Relaxed structures: Rh2As

In Rh2As, every Rh atom was replaced by Cu or Au. Each began in the structure of Rh2As, and the atoms and the lattice relaxed within its symmetry.

Rh2As (Fm-3m), relaxed in r2SCAN (VASP):
{"group": "Fm-3m", "cell": {"a": 5.697}, "sites": [["As", "4a", 0, 0, 0], ["Rh", "8c", 0.25, 0.25, 0.25]]}

Rh2As (Fm-3m), relaxed in PBEsol (VASP):
{"group": "Fm-3m", "cell": {"a": 5.668}, "sites": [["As", "4a", 0, 0, 0], ["Rh", "8c", 0.25, 0.25, 0.25]]}

Rh2As (Fm-3m), relaxed in LDA (GPAW):
{"group": "Fm-3m", "cell": {"a": 5.644}, "sites": [["As", "4a", 0, 0, 0], ["Rh", "8c", 0.25, 0.25, 0.25]]}

Rh2As (Fm-3m), relaxed in SCAN (GPAW):
{"group": "Fm-3m", "cell": {"a": 5.677}, "sites": [["As", "4a", 0, 0, 0], ["Rh", "8c", 0.25, 0.25, 0.25]]}

Rh2As (Fm-3m), relaxed in MS1 (VASP):
{"group": "Fm-3m", "cell": {"a": 5.672}, "sites": [["As", "4a", 0, 0, 0], ["Rh", "8c", 0.25, 0.25, 0.25]]}

Rh2As (Fm-3m), relaxed in HSE06 (VASP):
{"group": "Fm-3m", "cell": {"a": 5.656}, "sites": [["As", "4a", 0, 0, 0], ["Rh", "8c", 0.25, 0.25, 0.25]]}

Rh2As (Fm-3m), relaxed in HSE12 (VASP):
{"group": "Fm-3m", "cell": {"a": 5.636}, "sites": [["As", "4a", 0, 0, 0], ["Rh", "8c", 0.25, 0.25, 0.25]]}

Cu2As (Fm-3m), relaxed in r2SCAN (VASP):
{"group": "Fm-3m", "cell": {"a": 5.663}, "sites": [["As", "4a", 0, 0, 0], ["Cu", "8c", 0.25, 0.25, 0.25]]}

Cu2As (Fm-3m), relaxed in PBEsol (VASP):
{"group": "Fm-3m", "cell": {"a": 5.631}, "sites": [["As", "4a", 0, 0, 0], ["Cu", "8c", 0.25, 0.25, 0.25]]}

Cu2As (Fm-3m), relaxed in LDA (GPAW):
{"group": "Fm-3m", "cell": {"a": 5.568}, "sites": [["As", "4a", 0, 0, 0], ["Cu", "8c", 0.25, 0.25, 0.25]]}

Cu2As (Fm-3m), relaxed in SCAN (GPAW):
{"group": "Fm-3m", "cell": {"a": 5.628}, "sites": [["As", "4a", 0, 0, 0], ["Cu", "8c", 0.25, 0.25, 0.25]]}

Cu2As (Fm-3m), relaxed in MS1 (VASP):
{"group": "Fm-3m", "cell": {"a": 5.621}, "sites": [["As", "4a", 0, 0, 0], ["Cu", "8c", 0.25, 0.25, 0.25]]}

Cu2As (Fm-3m), relaxed in HSE06 (VASP):
{"group": "Fm-3m", "cell": {"a": 5.693}, "sites": [["As", "4a", 0, 0, 0], ["Cu", "8c", 0.25, 0.25, 0.25]]}

Cu2As (Fm-3m), relaxed in HSE12 (VASP):
{"group": "Fm-3m", "cell": {"a": 5.685}, "sites": [["As", "4a", 0, 0, 0], ["Cu", "8c", 0.25, 0.25, 0.25]]}

Au2As (Fm-3m), relaxed in r2SCAN (VASP):
{"group": "Fm-3m", "cell": {"a": 6.237}, "sites": [["As", "4a", 0, 0, 0], ["Au", "8c", 0.25, 0.25, 0.25]]}

Au2As (Fm-3m), relaxed in PBEsol (VASP):
{"group": "Fm-3m", "cell": {"a": 6.183}, "sites": [["As", "4a", 0, 0, 0], ["Au", "8c", 0.25, 0.25, 0.25]]}

Au2As (Fm-3m), relaxed in LDA (GPAW):
{"group": "Fm-3m", "cell": {"a": 6.152}, "sites": [["As", "4a", 0, 0, 0], ["Au", "8c", 0.25, 0.25, 0.25]]}

Au2As (Fm-3m), relaxed in SCAN (GPAW):
{"group": "Fm-3m", "cell": {"a": 6.194}, "sites": [["As", "4a", 0, 0, 0], ["Au", "8c", 0.25, 0.25, 0.25]]}

Au2As (Fm-3m), relaxed in MS1 (VASP):
{"group": "Fm-3m", "cell": {"a": 6.171}, "sites": [["As", "4a", 0, 0, 0], ["Au", "8c", 0.25, 0.25, 0.25]]}

Au2As (Fm-3m), relaxed in HSE06 (VASP):
{"group": "Fm-3m", "cell": {"a": 6.225}, "sites": [["As", "4a", 0, 0, 0], ["Au", "8c", 0.25, 0.25, 0.25]]}

Au2As (Fm-3m), relaxed in HSE12 (VASP):
{"group": "Fm-3m", "cell": {"a": 6.209}, "sites": [["As", "4a", 0, 0, 0], ["Au", "8c", 0.25, 0.25, 0.25]]}

Cu2As (Fm-3m), held on the lattice of Rh2As, relaxed in r2SCAN (VASP):
{"group": "Fm-3m", "cell": {"a": 5.697}, "sites": [["As", "4a", 0, 0, 0], ["Cu", "8c", 0.25, 0.25, 0.25]]}

Cu2As (Fm-3m), held on the lattice of Rh2As, relaxed in PBEsol (VASP):
{"group": "Fm-3m", "cell": {"a": 5.668}, "sites": [["As", "4a", 0, 0, 0], ["Cu", "8c", 0.25, 0.25, 0.25]]}

Cu2As (Fm-3m), held on the lattice of Rh2As, relaxed in LDA (GPAW):
{"group": "Fm-3m", "cell": {"a": 5.644}, "sites": [["As", "4a", 0, 0, 0], ["Cu", "8c", 0.25, 0.25, 0.25]]}

Cu2As (Fm-3m), held on the lattice of Rh2As, relaxed in SCAN (GPAW):
{"group": "Fm-3m", "cell": {"a": 5.677}, "sites": [["As", "4a", 0, 0, 0], ["Cu", "8c", 0.25, 0.25, 0.25]]}

Cu2As (Fm-3m), held on the lattice of Rh2As, relaxed in MS1 (VASP):
{"group": "Fm-3m", "cell": {"a": 5.673}, "sites": [["As", "4a", 0, 0, 0], ["Cu", "8c", 0.25, 0.25, 0.25]]}

Cu2As (Fm-3m), held on the lattice of Rh2As, relaxed in HSE06 (VASP):
{"group": "Fm-3m", "cell": {"a": 5.656}, "sites": [["As", "4a", 0, 0, 0], ["Cu", "8c", 0.25, 0.25, 0.25]]}

Cu2As (Fm-3m), held on the lattice of Rh2As, relaxed in HSE12 (VASP):
{"group": "Fm-3m", "cell": {"a": 5.636}, "sites": [["As", "4a", 0, 0, 0], ["Cu", "8c", 0.25, 0.25, 0.25]]}
